Computed properties of Co2AgCu3 (P4/mmm)

This crystal was modelled from Pt2AgCu3 (P4/mmm) by replacing Pt by Co.

Method
The geometry is from r2SCAN (our DFT code, 500 eV cutoff) under symmetry constraints. Single-point runs followed with PBEsol+SOC (VASP). Values from PBEsol (our DFT code) and the machine-learned potential PET-OMat-S follow a separate relaxation.

Computing times, on virtual CPUs of a shared AMD EPYC server
Method | k-points | One run
r2SCAN (our DFT code) | 14×14×4 | 2.3 min on 1 CPU
PBEsol (our DFT code) | 14×14×4 | 70 s on 1 CPU
PBEsol+SOC (VASP) | 14×14×4 | not given
r2SCAN+rVV10 (our DFT code) | 14×14×4 | 72 s on 1 CPU
PET-OMat-S | n/a | under 1 s on 1 CPU
PBEsol+DMFT (w2dynamics) | 18×18×4 | not given
One run is the wall time to compute the 6-atom cell from scratch, at fixed geometry with those k-points, plus any analysis of its bands, orbitals and charges, which differs between methods. DMFT's k-points and times are for primitive cells, which can have fewer atoms, and one run covers its bands and all the iterations of its loop.

r2SCAN tends to overstate a metal's moments. The density of states is a broadened average over interpolated bands, and can be 20% or more from the value at the Fermi level itself. The spins were started parallel, and another order may lie lower.

Structure
The crystal is tetragonal (P4/mmm). Its primitive cell in extended XYZ format, in Å:
6
Lattice="2.5639 0 0 0 2.5639 0 0 0 11.2785" pbc="T T T"
Cu 1.282 1.282 0
Cu 1.282 1.282 3.556
Cu 1.282 1.282 7.722
Ag 0 0 5.639
Co 0 0 1.789
Co 0 0 9.49

Properties
Property | Method and value
Formation energy (eV/atom) | r2SCAN gives 0.193, PBEsol gives 0.209, PET-OMat-S gives 0.196
Spin moment per atom (μB) | r2SCAN gives 0.62, PBEsol gives 0.55, PBEsol+SOC gives 0.56
Volume per atom (Å³) | r2SCAN gives 12.36, PBEsol gives 11.98, PET-OMat-S gives 12.55
Density of states at E_F (states/eV per atom) | r2SCAN gives 0.45, PBEsol gives 0.91, PBEsol+SOC gives 0.95
Highest phonon at Γ (cm⁻¹) | PBEsol gives 269, PET-OMat-S gives 257

It has no band gap in r2SCAN. Dynamical mean-field theory (PBEsol+DMFT in w2dynamics; U = 7.3 eV and J = 0.88 eV on Co d) describes the paramagnet at 600 K. Such results depend on U and J. The paramagnet is a metal whose quasiparticles are damped, so its mass enhancement is rough. It has a mass enhancement of 5.6 and unscreened d moments of up to 1.4 μB.

Stability
At 0 K, r2SCAN finds it unstable against strain, though PBEsol finds no imaginary vibration at the zone centre. In r2SCAN it is unstable against its elements.